Ag3ZrSe4 (Pc)

This crystal was modelled from Ag3SnSe4 (I-42m) by replacing Sn by Zr, then rearranging the Ag and Zr atoms into a pattern of space group Pc.

Method
PBEsol: plane-wave DFT (our DFT code), gave the structure
HSE06: hybrid DFT (our DFT code), at the PBEsol geometry
PET-OMat-S: machine-learned potential, relaxed for itself

Computing times, on virtual CPUs of a shared AMD EPYC server
Method | k-points | One run
PBEsol (our DFT code) | 5×5×4 | 2.7 min on 2 CPUs
r2SCAN (GPAW) | 5×5×4 | not given
HSE06 (our DFT code) | 5×5×4 | 2.8 min on 12 CPUs
PET-OMat-S | n/a | under 1 s on 1 CPU
One run is the wall time to compute the 16-atom cell from scratch, at fixed geometry with those k-points, plus any analysis of its bands, orbitals and charges, which differs between methods.

An atom moved by 0.9 Å as the cell relaxed, so its bonds may not be those that it was built with. HSE06 tends to make a metal's bands too wide and its moments too large, so a GGA is often nearer to measurement. The density of states is a broadened average over interpolated bands, and can be 20% or more from the value at the Fermi level itself.

Structure
The crystal is monoclinic, Pc (No. 7), with a = 7.267 Å, b = 8.306 Å, c = 7.048 Å, β = 107.4°. Its sites are Se 2a (0.418, 0.389, 0.131), 2a (0.865, 0.135, 0.097), 2a (0.889, 0.592, 0.133), 2a (0.328, 0.115, 0.639); Ag 2a (0.530, 0.677, 0.013), 2a (0.864, 0.145, 0.459), 2a (0.055, 0.631, 0.495); Zr 2a (0.502, 0.120, 0.016).

Properties
Formation energy (eV/atom): PBEsol gives −0.362, PET-OMat-S gives −0.429
Volume per atom (Å³): PBEsol gives 25.37, PET-OMat-S gives 28.29
Bulk modulus (GPa): PET-OMat-S gives 24
Density of states within 0.4 eV of E_F (states/eV per atom): PBEsol gives 0.40, HSE06 gives 0.30

It has no band gap in PBEsol, and the states at the Fermi level are mainly Se p and Ag d. It has none in HSE06 either.

Stability
At 0 K, PET-OMat-S finds no imaginary vibration at the zone centre. In PBEsol another ordering, of space group Fmm2, lies 3 meV/atom lower.